Relaxed structures: MgSn2HgSe4

In MgSn2HgSe4, every Mg atom was replaced by Be, Zn or Cd. Each began in the structure of MgSn2HgSe4, and the atoms and the lattice relaxed within its symmetry.

CdSn2HgSe4 (P2/m), unstable to distortion according to a learned potential, relaxed in PBEsol (VASP):
{"group": "P2/m", "cell": {"a": 7.022, "b": 4.12, "c": 7.189, "beta": 110.25}, "sites": [["Cd", "1a", 0, 0, 0], ["Hg", "1f", 0, 0.5, 0.5], ["Se", "2m", 0.2422, 0, 0.7536], ["Se", "2n", 0.2398, 0.5, 0.2381], ["Sn", "1e", 0.5, 0.5, 0], ["Sn", "1g", 0.5, 0, 0.5]]}

CdSn2HgSe4 (P2/m), held on the lattice of MgSn2HgSe4, relaxed in PBEsol (VASP):
{"group": "P2/m", "cell": {"a": 7.011, "b": 4.079, "c": 7.185, "beta": 110.36}, "sites": [["Cd", "1a", 0, 0, 0], ["Hg", "1f", 0, 0.5, 0.5], ["Se", "2m", 0.2422, 0, 0.7529], ["Se", "2n", 0.2402, 0.5, 0.2374], ["Sn", "1e", 0.5, 0.5, 0], ["Sn", "1g", 0.5, 0, 0.5]]}
